Computed properties of LaCo2P (Cmmm)

LaCo2P was derived from LaRh2P (Cmmm) by replacing Rh by Co.

Structure relaxed by PBEsol in the program VASP. Relaxed separately: the machine-learned potential MACE-MPA-0.

Computing times, on virtual CPUs of a shared Intel Xeon server
Method | k-points | One run
PBEsol (VASP) | 10×10×10 | 4.7 min on 12 CPUs
MACE-MPA-0 | n/a | under 1 s on 1 CPU
One run is the wall time to compute the 8-atom cell from scratch, at fixed geometry with those k-points, plus any analysis of its bands, orbitals and charges, which differs between methods.

The formation energy's elemental references include orthorhombic P. The density of states is a broadened average over interpolated bands, and can be 20% or more from the value at the Fermi level itself. The spins were started parallel, and another order may lie lower.

data_LaCo2P
_symmetry_space_group_name_H-M 'Cmmm'
_symmetry_Int_Tables_number 65
_cell_length_a 3.761
_cell_length_b 16.866
_cell_length_c 3.92
_cell_angle_alpha 90
_cell_angle_beta 90
_cell_angle_gamma 90
loop_
_atom_site_label
_atom_site_fract_x
_atom_site_fract_y
_atom_site_fract_z
P1 0 0.0758 0.5
Co1 0 0 0
Co2 0 0.5 0.5
Co3 0 0.21 0.5
La1 0 0.3522 0

At 0 K, MACE-MPA-0 finds no imaginary vibration in a supercell of 32 atoms.

Property | PBEsol | MACE-MPA-0
Formation energy (eV/atom) | −0.688 | −0.632
Spin moment per atom (μB) | 0.04 | n/a
Volume per atom (Å³) | 15.54 | 16.03
Bulk modulus (GPa) | n/a | 116
Density of states at E_F (states/eV per atom) | 0.74 | n/a

It has no band gap in PBEsol, and the states at the Fermi level are mainly Co d.